Relaxed structures: SnSiC2

One point defect at a time was put into SnSiC2: C vacancy (site 1 of 6); Si vacancy (site 1 of 3); Sn-on-Si antisite (site 3 of 3). The perfect cell has 36 atoms. Its lattice was held, and the atoms relaxed.

A neutral C vacancy (site 1 of 6) in SnSiC2 (P3m1), 36-atom cell, spin-polarized, relaxed in PBEsol (GPAW):
{"group": "P31m", "cell": {"a": 5.75, "c": 16.408}, "sites": [["C", "1a", 0, 0, 0.3745], ["C", "2b", "1/3", "2/3", 0.3742], ["C", "2b", "1/3", "2/3", 0.8888], ["C", "3c", 0, 0.3332, 0.1896], ["C", "3c", 0, 0.3336, 0.5556], ["C", "3c", 0, 0.6633, 0.0403], ["C", "3c", 0, 0.6659, 0.7023], ["Si", "1a", 0, 0, 0.0096], ["Si", "2b", "1/3", "2/3", 0.0035], ["Si", "3c", 0, 0.3334, 0.6687], ["Si", "3c", 0, 0.6675, 0.1559], ["Sn", "1a", 0, 0, 0.5049], ["Sn", "2b", "1/3", "2/3", 0.5046], ["Sn", "3c", 0, 0.333, 0.3234], ["Sn", "3c", 0, 0.6919, 0.8368]]}

A neutral Si vacancy (site 1 of 3) in SnSiC2 (P3m1), 36-atom cell, spin-polarized, relaxed in PBEsol (GPAW):
{"group": "P31m", "cell": {"a": 5.75, "c": 16.408}, "sites": [["C", "1a", 0, 0, 0.1889], ["C", "1a", 0, 0, 0.5595], ["C", "2b", "1/3", "2/3", 0.1891], ["C", "2b", "1/3", "2/3", 0.5539], ["C", "3c", 0, 0.334, 0.0393], ["C", "3c", 0, 0.4183, 0.7095], ["C", "3c", 0, 0.6667, 0.3743], ["C", "3c", 0, 0.6695, 0.8892], ["Si", "2b", "1/3", "2/3", 0.6664], ["Si", "3c", 0, 0.3336, 0.1546], ["Si", "3c", 0, 0.6679, 0.0028], ["Sn", "1a", 0, 0, 0.3228], ["Sn", "2b", "1/3", "2/3", 0.3231], ["Sn", "3c", 0, 0.3353, 0.8354], ["Sn", "3c", 0, 0.6727, 0.506]]}

A neutral Sn-on-Si antisite (site 3 of 3) in SnSiC2 (P3m1), 36-atom cell, relaxed in PBEsol (GPAW):
{"group": "P31m", "cell": {"a": 5.75, "c": 16.408}, "sites": [["C", "1a", 0, 0, 0.3756], ["C", "1a", 0, 0, 0.8766], ["C", "2b", "1/3", "2/3", 0.3746], ["C", "2b", "1/3", "2/3", 0.8902], ["C", "3c", 0, 0.3304, 0.1914], ["C", "3c", 0, 0.3331, 0.5554], ["C", "3c", 0, 0.6341, 0.0432], ["C", "3c", 0, 0.6644, 0.7019], ["Si", "2b", "1/3", "2/3", 0.0043], ["Si", "3c", 0, 0.3336, 0.668], ["Si", "3c", 0, 0.6607, 0.1572], ["Sn", "1a", 0, 0, 0.0044], ["Sn", "1a", 0, 0, 0.5051], ["Sn", "2b", "1/3", "2/3", 0.5048], ["Sn", "3c", 0, 0.332, 0.3244], ["Sn", "3c", 0, 0.6603, 0.8349]]}
